Relaxed structures: Co3S4

In Co3S4, every Co atom was replaced by Mn or Zn. Each began in the structure of Co3S4, and the atoms and the lattice relaxed within its symmetry.

Zn3S4 (Fd-3m), relaxed in PBE (VASP):
{"group": "Fd-3m", "origin": 2, "cell": {"a": 10.205}, "sites": [["S", "32e", 0.0069, 0.0069, 0.2431], ["Zn", "8b", 0.125, 0.125, 0.625], ["Zn", "16c", 0, 0, 0]]}

Zn3S4 (Fd-3m), held on the lattice of Co3S4, relaxed in PBE (VASP):
{"group": "Fd-3m", "origin": 2, "cell": {"a": 9.289}, "sites": [["S", "32e", 0.0056, 0.0056, 0.7444], ["Zn", "8a", 0.125, 0.125, 0.125], ["Zn", "16d", 0, 0, 0.5]]}
